Relaxed structures: WV2MoO10

Biaxial strain was applied to a sheet of WV2MoO10 in its plane. Positive strain is tensile. Only the atoms relaxed in the strained cells.

A sheet of WV2MoO10, spin-polarized, relaxed in PBE (GPAW):
14
Lattice="6.6347 0 0 0 6.6347 0 0 0 19.3089" pbc="T T F"
O 3.317 0 6.466
V 3.317 0 8.04
O 1.433 0.233 8.619
O 3.546 1.889 8.633
O 3.088 4.746 8.633
O 5.202 6.401 8.619
W 0 0 9.654
Mo 3.317 3.317 9.654
O 6.401 1.433 10.69
O 1.889 3.088 10.676
O 4.746 3.546 10.676
O 0.233 5.202 10.69
V 0 3.317 11.269
O 0 3.317 12.843

A sheet of WV2MoO10, -0.5% biaxial strain in its plane, spin-polarized, relaxed in PBE (GPAW):
14
Lattice="6.6012 0 0 0 6.6012 0 0 0 19.3089" pbc="T T F"
O 3.301 0 6.459
V 3.301 0 8.033
O 1.425 0.274 8.618
O 3.569 1.88 8.631
O 3.032 4.721 8.631
O 5.176 6.327 8.618
W 0 0 9.654
Mo 3.301 3.301 9.654
O 6.327 1.425 10.691
O 1.88 3.032 10.678
O 4.721 3.569 10.678
O 0.274 5.176 10.691
V 0 3.301 11.276
O 0 3.301 12.85

A sheet of WV2MoO10, +0.5% biaxial strain in its plane, spin-polarized, relaxed in PBE (GPAW):
14
Lattice="6.6676 0 0 0 6.6676 0 0 0 19.3089" pbc="T T F"
O 3.334 0 6.472
V 3.334 0 8.046
O 1.441 0.183 8.621
O 3.515 1.897 8.634
O 3.153 4.77 8.634
O 5.226 6.485 8.621
W 0 0 9.654
Mo 3.334 3.334 9.654
O 6.485 1.441 10.688
O 1.897 3.153 10.675
O 4.77 3.515 10.675
O 0.183 5.226 10.688
V 0 3.334 11.263
O 0 3.334 12.837

A sheet of WV2MoO10, +1% biaxial strain in its plane, spin-polarized, relaxed in PBE (GPAW):
14
Lattice="6.7007 0 0 0 6.7007 0 0 0 19.3089" pbc="T T F"
O 3.35 0 6.479
V 3.35 0 8.053
O 1.45 0.116 8.622
O 3.464 1.906 8.636
O 3.237 4.795 8.636
O 5.251 6.584 8.622
W 0 0 9.654
Mo 3.35 3.35 9.654
O 6.584 1.45 10.687
O 1.906 3.237 10.673
O 4.795 3.464 10.673
O 0.116 5.251 10.687
V 0 3.35 11.256
O 0 3.35 12.83
